Relaxed structures: NbSn4S8Se2

In NbSn4S8Se2, one Se atom in 6 was replaced by Cl, Br or Bi. All runs used one cell of 45 atoms, in which the atoms and the lattice relaxed.

NbSn4S8Se2 (P-3m1), relaxed in r2SCAN+D3(BJ):
{"group": "P-3m1", "cell": {"a": 3.641, "c": 29.923}, "sites": [["Nb", "1a", 0, 0, 0], ["S", "2d", "1/3", "2/3", 0.0469], ["S", "2d", "1/3", "2/3", 0.4492], ["S", "2d", "1/3", "2/3", 0.649], ["S", "2d", "1/3", "2/3", 0.8569], ["Se", "2d", "1/3", "2/3", 0.2467], ["Sn", "2c", 0, 0, 0.1923], ["Sn", "2c", 0, 0, 0.4001]]}

NbSn4S8Se2 (P-3m1), relaxed in rVV10:
{"group": "P-3m1", "cell": {"a": 3.716, "c": 29.551}, "sites": [["Nb", "1a", 0, 0, 0], ["S", "2d", "1/3", "2/3", 0.1418], ["S", "2d", "1/3", "2/3", 0.3498], ["S", "2d", "1/3", "2/3", 0.5487], ["S", "2d", "1/3", "2/3", 0.9523], ["Se", "2d", "1/3", "2/3", 0.7508], ["Sn", "2c", 0, 0, 0.1928], ["Sn", "2c", 0, 0, 0.4006]]}

NbSn4S8Se2 (P-3m1), relaxed in r2SCAN+rVV10:
{"group": "P-3m1", "cell": {"a": 3.643, "c": 29.996}, "sites": [["Nb", "1a", 0, 0, 0], ["S", "2d", "1/3", "2/3", 0.0469], ["S", "2d", "1/3", "2/3", 0.4492], ["S", "2d", "1/3", "2/3", 0.6489], ["S", "2d", "1/3", "2/3", 0.8568], ["Se", "2d", "1/3", "2/3", 0.2468], ["Sn", "2c", 0, 0, 0.1925], ["Sn", "2c", 0, 0, 0.4002]]}

NbSn4S8Se2 (P-3m1), relaxed in HSE06+D3(BJ):
{"group": "P-3m1", "cell": {"a": 3.595, "c": 28.85}, "sites": [["Nb", "1a", 0, 0, 0], ["S", "2d", "1/3", "2/3", 0.0488], ["S", "2d", "1/3", "2/3", 0.4506], ["S", "2d", "1/3", "2/3", 0.6508], ["S", "2d", "1/3", "2/3", 0.8587], ["Se", "2d", "1/3", "2/3", 0.2484], ["Sn", "2c", 0, 0, 0.1922], ["Sn", "2c", 0, 0, 0.4]]}

Cl substituting for Se in NbSn4S8Se2 (P-3m1), 1 in 6, relaxed in r2SCAN+D3(BJ):
{"group": "P31m", "cell": {"a": 6.318, "c": 29.873}, "sites": [["Cl", "1a", 0, 0, 0.7543], ["Nb", "3c", 0, 0.3598, 0.9998], ["S", "1a", 0, 0, 0.1427], ["S", "1a", 0, 0, 0.3509], ["S", "1a", 0, 0, 0.5507], ["S", "1a", 0, 0, 0.9575], ["S", "2b", "1/3", "2/3", 0.1428], ["S", "2b", "1/3", "2/3", 0.3509], ["S", "2b", "1/3", "2/3", 0.5508], ["S", "2b", "1/3", "2/3", 0.9512], ["S", "3c", 0, 0.6667, 0.4491], ["S", "3c", 0, 0.6671, 0.6491], ["S", "3c", 0, 0.6718, 0.0462], ["S", "3c", 0, 0.6772, 0.8575], ["Se", "2b", "1/3", "2/3", 0.7524], ["Se", "3c", 0, 0.6667, 0.2464], ["Sn", "3c", 0, 0.3333, 0.5998], ["Sn", "3c", 0, 0.3333, 0.4], ["Sn", "3c", 0, 0.3334, 0.192], ["Sn", "3c", 0, 0.3463, 0.8095]]}

Cl substituting for Se in NbSn4S8Se2 (P-3m1), 1 in 6, relaxed in rVV10:
{"group": "P31m", "cell": {"a": 6.449, "c": 29.514}, "sites": [["Cl", "1a", 0, 0, 0.7512], ["Nb", "3c", 0, 0.364, 0.9998], ["S", "1a", 0, 0, 0.1418], ["S", "1a", 0, 0, 0.3497], ["S", "1a", 0, 0, 0.5484], ["S", "1a", 0, 0, 0.9587], ["S", "2b", "1/3", "2/3", 0.1418], ["S", "2b", "1/3", "2/3", 0.3497], ["S", "2b", "1/3", "2/3", 0.5485], ["S", "2b", "1/3", "2/3", 0.9502], ["S", "3c", 0, 0.6667, 0.4512], ["S", "3c", 0, 0.6672, 0.6501], ["S", "3c", 0, 0.6713, 0.047], ["S", "3c", 0, 0.6776, 0.8584], ["Se", "2b", "1/3", "2/3", 0.7493], ["Se", "3c", 0, 0.6667, 0.2493], ["Sn", "3c", 0, 0.3334, 0.4005], ["Sn", "3c", 0, 0.3334, 0.5991], ["Sn", "3c", 0, 0.3334, 0.1928], ["Sn", "3c", 0, 0.3466, 0.8087]]}

Cl substituting for Se in NbSn4S8Se2 (P-3m1), 1 in 6, relaxed in HSE06+D3(BJ):
{"group": "P31m", "cell": {"a": 6.243, "c": 28.733}, "sites": [["Cl", "1a", 0, 0, 0.7535], ["Nb", "3c", 0, 0.3646, 0.9995], ["S", "1a", 0, 0, 0.1406], ["S", "1a", 0, 0, 0.3489], ["S", "1a", 0, 0, 0.5492], ["S", "1a", 0, 0, 0.9561], ["S", "2b", "1/3", "2/3", 0.1407], ["S", "2b", "1/3", "2/3", 0.3489], ["S", "2b", "1/3", "2/3", 0.5493], ["S", "2b", "1/3", "2/3", 0.9485], ["S", "3c", 0, 0.6666, 0.4505], ["S", "3c", 0, 0.6672, 0.651], ["S", "3c", 0, 0.6757, 0.0472], ["S", "3c", 0, 0.6778, 0.8601], ["Se", "2b", "1/3", "2/3", 0.7516], ["Se", "3c", 0, 0.6667, 0.2479], ["Sn", "3c", 0, 0.3333, 0.5999], ["Sn", "3c", 0, 0.3333, 0.3996], ["Sn", "3c", 0, 0.3334, 0.1914], ["Sn", "3c", 0, 0.3465, 0.8107]]}

Br substituting for Se in NbSn4S8Se2 (P-3m1), 1 in 6, relaxed in r2SCAN+D3(BJ):
{"group": "P31m", "cell": {"a": 6.325, "c": 29.949}, "sites": [["Br", "1a", 0, 0, 0.7498], ["Nb", "3c", 0, 0.3603, 0.0007], ["S", "1a", 0, 0, 0.1431], ["S", "1a", 0, 0, 0.3504], ["S", "1a", 0, 0, 0.5496], ["S", "1a", 0, 0, 0.9587], ["S", "2b", "1/3", "2/3", 0.1431], ["S", "2b", "1/3", "2/3", 0.3504], ["S", "2b", "1/3", "2/3", 0.5496], ["S", "2b", "1/3", "2/3", 0.9523], ["S", "3c", 0, 0.6664, 0.6476], ["S", "3c", 0, 0.6667, 0.4483], ["S", "3c", 0, 0.6719, 0.0469], ["S", "3c", 0, 0.6767, 0.8589], ["Se", "2b", "1/3", "2/3", 0.7543], ["Se", "3c", 0, 0.6667, 0.2464], ["Sn", "3c", 0, 0.3333, 0.3993], ["Sn", "3c", 0, 0.3333, 0.5984], ["Sn", "3c", 0, 0.3334, 0.1922], ["Sn", "3c", 0, 0.3471, 0.811]]}

Br substituting for Se in NbSn4S8Se2 (P-3m1), 1 in 6, relaxed in rVV10:
{"group": "P31m", "cell": {"a": 6.457, "c": 29.6}, "sites": [["Br", "1a", 0, 0, 0.7466], ["Nb", "3c", 0, 0.3642, 0.0007], ["S", "1a", 0, 0, 0.1422], ["S", "1a", 0, 0, 0.3493], ["S", "1a", 0, 0, 0.5473], ["S", "1a", 0, 0, 0.9598], ["S", "2b", "1/3", "2/3", 0.1422], ["S", "2b", "1/3", "2/3", 0.3493], ["S", "2b", "1/3", "2/3", 0.5472], ["S", "2b", "1/3", "2/3", 0.9514], ["S", "3c", 0, 0.6661, 0.6485], ["S", "3c", 0, 0.6667, 0.4504], ["S", "3c", 0, 0.6715, 0.0477], ["S", "3c", 0, 0.6773, 0.8599], ["Se", "2b", "1/3", "2/3", 0.7513], ["Se", "3c", 0, 0.6667, 0.2493], ["Sn", "3c", 0, 0.3333, 0.3999], ["Sn", "3c", 0, 0.3334, 0.193], ["Sn", "3c", 0, 0.3335, 0.5977], ["Sn", "3c", 0, 0.3475, 0.8103]]}

Br substituting for Se in NbSn4S8Se2 (P-3m1), 1 in 6, relaxed in HSE06+D3(BJ):
{"group": "P31m", "cell": {"a": 6.251, "c": 28.807}, "sites": [["Br", "1a", 0, 0, 0.749], ["Nb", "3c", 0, 0.3648, 0.0002], ["S", "1a", 0, 0, 0.141], ["S", "1a", 0, 0, 0.3486], ["S", "1a", 0, 0, 0.5483], ["S", "1a", 0, 0, 0.9571], ["S", "2b", "1/3", "2/3", 0.141], ["S", "2b", "1/3", "2/3", 0.3486], ["S", "2b", "1/3", "2/3", 0.5482], ["S", "2b", "1/3", "2/3", 0.9494], ["S", "3c", 0, 0.6663, 0.6495], ["S", "3c", 0, 0.6667, 0.4498], ["S", "3c", 0, 0.6756, 0.0478], ["S", "3c", 0, 0.6776, 0.8614], ["Se", "2b", "1/3", "2/3", 0.7534], ["Se", "3c", 0, 0.6667, 0.248], ["Sn", "3c", 0, 0.3333, 0.3991], ["Sn", "3c", 0, 0.3334, 0.5987], ["Sn", "3c", 0, 0.3334, 0.1917], ["Sn", "3c", 0, 0.3473, 0.8122]]}

Bi substituting for Se in NbSn4S8Se2 (P-3m1), 1 in 6, relaxed in r2SCAN+D3(BJ) (doubtful: the cells may differ in a second way, such as a distortion that only some of them made, so their differences needn't come from the stated change):
45
Lattice="0.02 6.3449 -0.0171 -5.4833 -3.1897 -0.0299 0.2046 -0.0789 30.3053" pbc="T T T"
Nb -1.552 3.491 0.065
Nb -0.095 6.014 0.07
Nb -3.588 -0.005 0.163
S -5.421 -1.086 1.366
S -3.571 2.122 1.372
S -1.836 -1.022 1.662
S -3.674 -2.093 4.388
S -1.833 1.097 4.393
S 0.003 4.267 4.397
Sn -3.672 0.03 5.848
Sn -0.022 0.042 5.876
Sn -1.837 3.208 5.855
Se -1.861 -1.019 7.487
Se -3.674 2.146 7.469
Se -0.024 2.16 7.495
S -3.721 -2.09 10.589
S -1.886 1.087 10.593
S -0.052 4.266 10.598
Sn -3.724 0.027 12.045
Sn -1.889 3.206 12.049
Sn -0.075 0.039 12.072
S -1.913 -1.021 13.527
S -3.726 2.146 13.505
S -0.078 2.158 13.531
S -3.78 -2.086 16.563
S -1.931 1.096 16.574
S -0.089 4.295 16.569
Sn -3.772 0.026 17.999
Sn -1.935 3.228 18.002
Sn -0.12 0.055 18.061
S -1.976 -1.015 19.527
S -3.761 2.156 19.523
S -0.107 2.205 19.545
Bi -3.869 -2.21 21.899
Se -0.997 0.456 22.452
Se -4.149 0.404 22.941
Sn -1.356 2.887 24.107
Sn -4.876 3.012 24.636
Sn -3.258 -0.126 25.315
S -1.26 5.004 25.936
S -5.245 -1.265 26.108
S -3.017 2.052 26.249
S -5.051 0.879 28.826
S -1.484 0.938 29.107
S -3.295 4.106 29.072

Bi substituting for Se in NbSn4S8Se2 (P-3m1), 1 in 6, relaxed in rVV10 (doubtful: the cells may differ in a second way, such as a distortion that only some of them made, so their differences needn't come from the stated change):
45
Lattice="0.0278 6.4866 -0.0113 -5.5949 -3.2674 -0.0286 0.1871 -0.0534 30.0971" pbc="T T T"
Nb -1.605 3.596 0.097
Nb -0.128 6.157 0.099
Nb -3.694 0.006 0.26
S -5.538 -1.103 1.413
S -3.656 2.161 1.417
S -1.883 -1.047 1.724
S -3.767 -2.142 4.346
S -1.882 1.127 4.352
S -0.007 4.366 4.359
Sn -3.76 0.03 5.84
Sn -1.885 3.28 5.85
Sn -0.038 0.046 5.868
Se -1.914 -1.042 7.516
Se -3.757 2.19 7.505
Se -0.035 2.209 7.528
S -3.805 -2.129 10.459
S -1.929 1.12 10.465
S -0.055 4.374 10.472
Sn -3.803 0.035 11.952
Sn -0.083 0.051 11.976
Sn -1.929 3.286 11.956
S -3.8 2.198 13.442
S -1.957 -1.037 13.461
S -0.081 2.216 13.467
S -3.857 -2.13 16.335
S -0.075 4.404 16.348
S -1.97 1.122 16.355
Sn -3.842 0.02 17.803
Sn -1.967 3.31 17.809
Sn -0.116 0.062 17.867
S -2.015 -1.027 19.384
S -3.827 2.209 19.384
S -0.088 2.274 19.402
Bi -3.956 -2.243 21.616
Se -1.025 0.491 22.24
Se -4.208 0.42 22.735
Sn -1.385 2.976 23.902
Sn -4.992 3.098 24.518
Sn -3.344 -0.108 25.189
S -1.309 5.124 25.814
S -5.377 -1.251 25.994
S -3.057 2.106 26.137
S -5.185 0.929 28.664
S -3.378 4.223 28.914
S -1.535 0.985 28.953

Bi substituting for Se in NbSn4S8Se2 (P-3m1), 1 in 6, relaxed in r2SCAN+rVV10 (doubtful: the cells may differ in a second way, such as a distortion that only some of them made, so their differences needn't come from the stated change):
45
Lattice="0.0195 6.3486 -0.0173 -5.4869 -3.1911 -0.0298 0.2048 -0.0798 30.3597" pbc="T T T"
Nb -1.556 3.49 0.063
Nb -0.097 6.017 0.067
Nb -3.594 -0.007 0.16
S -5.428 -1.089 1.367
S -3.576 2.121 1.371
S -1.838 -1.024 1.661
S -3.678 -2.096 4.399
S -1.836 1.095 4.403
S 0 4.267 4.407
Sn -3.677 0.028 5.861
Sn -0.024 0.039 5.89
Sn -1.841 3.208 5.868
Se -1.864 -1.021 7.502
Se -3.679 2.146 7.485
Se -0.027 2.159 7.51
S -3.721 -2.091 10.608
S -1.885 1.088 10.612
S -0.05 4.27 10.617
Sn -3.724 0.028 12.067
Sn -0.073 0.04 12.094
Sn -1.889 3.208 12.071
S -3.726 2.148 13.53
S -1.912 -1.021 13.552
S -0.076 2.16 13.556
S -3.783 -2.085 16.595
S -1.931 1.098 16.607
S -0.088 4.3 16.602
Sn -3.774 0.028 18.035
Sn -1.936 3.232 18.037
Sn -0.12 0.058 18.097
S -1.977 -1.013 19.565
S -3.764 2.159 19.562
S -0.107 2.209 19.583
Bi -3.87 -2.21 21.936
Se -0.996 0.453 22.491
Se -4.152 0.407 22.98
Sn -1.355 2.889 24.146
Sn -4.877 3.014 24.677
Sn -3.258 -0.126 25.355
S -1.258 5.006 25.979
S -5.247 -1.266 26.151
S -3.019 2.053 26.293
S -5.057 0.877 28.876
S -3.3 4.107 29.121
S -1.487 0.935 29.157

Bi substituting for Se in NbSn4S8Se2 (P-3m1), 1 in 6, relaxed in HSE06+D3(BJ) (doubtful: the cells may differ in a second way, such as a distortion that only some of them made, so their differences needn't come from the stated change):
45
Lattice="0.0171 6.2583 -0.0071 -5.4166 -3.144 -0.0336 0.2023 -0.0332 29.2948" pbc="T T T"
Nb -3.535 -0.006 0.143
Nb -1.524 3.441 0.09
Nb -0.081 5.929 0.1
S -5.356 -1.084 1.37
S -3.515 2.103 1.38
S -1.816 -1.003 1.665
S -3.628 -2.061 4.191
S -1.807 1.09 4.2
S 0.006 4.212 4.209
Sn -3.624 0.034 5.642
Sn -0.018 0.043 5.673
Sn -1.812 3.168 5.657
Se -1.836 -1.002 7.278
Se -3.627 2.119 7.267
Se -0.02 2.132 7.291
S -3.671 -2.042 10.168
S -1.858 1.092 10.177
S -0.048 4.228 10.186
Sn -3.674 0.046 11.619
Sn -0.069 0.057 11.647
Sn -1.863 3.181 11.628
S -1.885 -0.991 13.096
S -3.676 2.134 13.079
S -0.072 2.145 13.104
S -3.733 -2.045 15.94
S -1.9 1.094 15.956
S -0.088 4.253 15.954
Sn -3.722 0.04 17.369
Sn -0.114 0.066 17.441
Sn -1.909 3.197 17.376
S -1.945 -0.995 18.892
S -3.705 2.131 18.89
S -0.105 2.193 18.909
Bi -3.833 -2.156 21.214
Se -1.029 0.479 21.713
Se -4.116 0.473 22.163
Sn -1.355 2.915 23.295
Sn -4.842 3.031 23.905
Sn -3.225 -0.067 24.518
S -1.262 4.971 25.172
S -5.214 -1.17 25.309
S -2.979 2.107 25.436
S -4.993 0.922 27.822
S -1.47 0.988 28.111
S -3.273 4.099 28.077
